Relaxed structures: HfC

A uniaxial stress strained HfC along [110]. Positive strain is tensile. The atoms and the rest of the lattice relaxed, so that the only stress is the imposed one.

HfC (Fm-3m), relaxed in rVV10 (VASP):
{"group": "Fm-3m", "cell": {"a": 4.678}, "sites": [["C", "4b", 0, 0, 0.5], ["Hf", "4a", 0, 0, 0]]}

HfC (Fm-3m), relaxed in OFR2 (VASP):
{"group": "Fm-3m", "cell": {"a": 4.621}, "sites": [["C", "4b", 0, 0, 0.5], ["Hf", "4a", 0, 0, 0]]}

HfC (Fm-3m), relaxed in revTPSS (VASP):
{"group": "Fm-3m", "cell": {"a": 4.621}, "sites": [["C", "4b", 0, 0, 0.5], ["Hf", "4a", 0, 0, 0]]}

HfC (Fm-3m), +0.5% uniaxial strain along [110], relaxed in r2SCAN (our DFT code):
{"group": "Immm", "cell": {"a": 3.278, "b": 3.298, "c": 4.637}, "sites": [["C", "2c", 0, 0, 0.5], ["Hf", "2a", 0, 0, 0]]}

HfC (Fm-3m), +1% uniaxial strain along [110], relaxed in r2SCAN (our DFT code):
{"group": "Immm", "cell": {"a": 3.275, "b": 3.314, "c": 4.633}, "sites": [["C", "2c", 0, 0, 0.5], ["Hf", "2a", 0, 0, 0]]}

HfC (Fm-3m), +1% uniaxial strain along [110], relaxed in PBEsol (our DFT code):
{"group": "Immm", "cell": {"a": 3.249, "b": 3.29, "c": 4.6}, "sites": [["C", "2c", 0, 0, 0.5], ["Hf", "2a", 0, 0, 0]]}

HfC (Fm-3m), +1% uniaxial strain along [110], relaxed in rVV10 (VASP):
{"group": "Immm", "cell": {"a": 3.3, "b": 3.341, "c": 4.671}, "sites": [["C", "2c", 0, 0, 0.5], ["Hf", "2a", 0, 0, 0]]}

HfC (Fm-3m), +1% uniaxial strain along [110], relaxed in revTPSS (VASP):
{"group": "Immm", "cell": {"a": 3.259, "b": 3.3, "c": 4.615}, "sites": [["C", "2c", 0, 0, 0.5], ["Hf", "2a", 0, 0, 0]]}

HfC (Fm-3m), +1% uniaxial strain along [110], relaxed in HSE06 (our DFT code):
{"group": "Immm", "cell": {"a": 3.275, "b": 3.315, "c": 4.634}, "sites": [["C", "2c", 0, 0, 0.5], ["Hf", "2a", 0, 0, 0]]}

HfC (Fm-3m), +1.5% uniaxial strain along [110], relaxed in r2SCAN (our DFT code):
{"group": "Immm", "cell": {"a": 3.272, "b": 3.331, "c": 4.629}, "sites": [["C", "2c", 0, 0, 0.5], ["Hf", "2a", 0, 0, 0]]}

HfC (Fm-3m), +1.5% uniaxial strain along [110], relaxed in PBEsol (our DFT code):
{"group": "Immm", "cell": {"a": 3.245, "b": 3.307, "c": 4.597}, "sites": [["C", "2c", 0, 0, 0.5], ["Hf", "2a", 0, 0, 0]]}

HfC (Fm-3m), +1.5% uniaxial strain along [110], relaxed in rVV10 (VASP):
{"group": "Immm", "cell": {"a": 3.297, "b": 3.358, "c": 4.667}, "sites": [["C", "2c", 0, 0, 0.5], ["Hf", "2a", 0, 0, 0]]}

HfC (Fm-3m), +1.5% uniaxial strain along [110], relaxed in OFR2 (VASP):
{"group": "Immm", "cell": {"a": 3.256, "b": 3.316, "c": 4.61}, "sites": [["C", "2c", 0, 0, 0.5], ["Hf", "2a", 0, 0, 0]]}

HfC (Fm-3m), +1.5% uniaxial strain along [110], relaxed in revTPSS (VASP):
{"group": "Immm", "cell": {"a": 3.255, "b": 3.317, "c": 4.612}, "sites": [["C", "2c", 0, 0, 0.5], ["Hf", "2a", 0, 0, 0]]}

HfC (Fm-3m), +1.5% uniaxial strain along [110], relaxed in HSE06 (our DFT code):
{"group": "Immm", "cell": {"a": 3.272, "b": 3.331, "c": 4.63}, "sites": [["C", "2c", 0, 0, 0.5], ["Hf", "2a", 0, 0, 0]]}

HfC (Fm-3m), +1.5% uniaxial strain along [110], other dimensions held, relaxed in r2SCAN (our DFT code):
{"group": "Immm", "cell": {"a": 3.281, "b": 3.331, "c": 4.64}, "sites": [["C", "2c", 0, 0, 0.5], ["Hf", "2a", 0, 0, 0]]}

HfC (Fm-3m), +1.5% uniaxial strain along [110], other dimensions held, relaxed in PBEsol (our DFT code):
{"group": "Immm", "cell": {"a": 3.258, "b": 3.307, "c": 4.607}, "sites": [["C", "2c", 0, 0, 0.5], ["Hf", "2a", 0, 0, 0]]}

HfC (Fm-3m), +1.5% uniaxial strain along [110], other dimensions held, relaxed in rVV10 (VASP):
{"group": "Immm", "cell": {"a": 3.308, "b": 3.358, "c": 4.678}, "sites": [["C", "2c", 0, 0, 0.5], ["Hf", "2a", 0, 0, 0]]}

HfC (Fm-3m), +1.5% uniaxial strain along [110], other dimensions held, relaxed in revTPSS (VASP):
{"group": "Immm", "cell": {"a": 3.268, "b": 3.317, "c": 4.621}, "sites": [["C", "2c", 0, 0, 0.5], ["Hf", "2a", 0, 0, 0]]}

HfC (Fm-3m), +1.5% uniaxial strain along [110], other dimensions held, relaxed in HSE06 (our DFT code):
{"group": "Immm", "cell": {"a": 3.282, "b": 3.331, "c": 4.642}, "sites": [["C", "2c", 0, 0, 0.5], ["Hf", "2a", 0, 0, 0]]}
